NaClF6 (R-3m)

This crystal was built from KClF6 (R-3m) by replacing K by Na.

How was it computed?
VASP relaxed the cell in HSE06, with PBE PAW potentials (F, Na_pv, Cl), a 520 eV cutoff, Gaussian smearing of 0.02 eV, 25% exact exchange screened at 0.2 1/Å, and energies, forces and stresses corrected to twice the k-points along each axis by r2SCAN's change. A copy was also relaxed with r2SCAN (VASP) and the machine-learned potential SevenNet-0.

Computing times, on virtual CPUs of a shared Intel Xeon server
Method | k-points | One run
HSE06 (VASP) | 3×3×3 | 4.2 min on 4 CPUs
r2SCAN (VASP) | 5×5×5 | 4.7 min on 1 CPU
SCAN (VASP) | 5×5×5 | 11 min on 1 CPU
DD-RSH-CAM (VASP) | 3×3×3 | 3.7 min on 4 CPUs
HSE06+BSE (VASP) | 5×5×5 | 7.1 min on 16 CPUs
SevenNet-0 | n/a | under 1 s on 1 CPU
One run is the wall time to compute the 8-atom cell from scratch, at fixed geometry with those k-points, plus any analysis of its bands, orbitals and charges, which differs between methods. One run of DD-RSH-CAM (VASP) leaves out the run for its permittivity. Semilocal runs correct the energies, forces and stresses of HSE06 (VASP) for a coarse k-mesh, and a single run's time leaves them out. The time of a method with +BSE in its name includes its semilocal bands and screening, but not the run whose gap it borrows.

A machine-learned potential finds that this structure, once disturbed, distorts and gains at least 67 meV per atom. The HSE06 k-mesh is coarse, which can put its gap about 0.05 eV off.

Where are the atoms?
data_NaClF6
_symmetry_space_group_name_H-M 'R-3m'
_symmetry_Int_Tables_number 166
_cell_length_a 5.259
_cell_length_b 5.259
_cell_length_c 14.56
_cell_angle_alpha 90
_cell_angle_beta 90
_cell_angle_gamma 120
loop_
_atom_site_label
_atom_site_fract_x
_atom_site_fract_y
_atom_site_fract_z
F1 0.0187 0.5093 0.0955
Cl1 0 0 0.5
Na1 0 0 0

Cl has 6 F at 1.77 Å.

What does the calculation predict?
Property | HSE06 | r2SCAN | SevenNet-0
Band gap (eV) | 4.40 | 3.24 | n/a
Formation energy (eV/atom) | −0.955 | −1.140 | −1.074
Volume per atom (Å³) | 14.53 | 13.85 | 15.28
Harmonic-mean hole mass (m_e) | n/a | 3.76 | n/a
Highest TO phonon at Γ (cm⁻¹) | n/a | n/a | 542

In HSE06 the gap is indirect. The hybrid DD-RSH-CAM in the program VASP disagrees on the band gap, giving 7.10 eV. Excitons were added by the Bethe-Salpeter equation (HSE06+BSE, in VASP), on PBEsol bands moved rigidly to the gap of HSE06. In tests, such excitons' binding energies lay up to 35% above those of published calculations. The ions are held still. In a polar crystal their screening weakens the real binding, at times severalfold if it is well under 1 eV. HSE06's gap is often 1 to 3 eV too narrow in a wide-gap crystal, and about 1 eV in a thin film, which puts the excitons too low by as much, and an index up to 15% too high. In HSE06+BSE, the lowest direct exciton's binding energy is 2.62 eV and the lowest bright exciton's energy is 1.88 eV. The binding energy counts from the smallest direct gap, and that exciton is dark or weak.

What is known of its stability?
At 0 K, PBEsol in the program VASP finds it unstable against strain.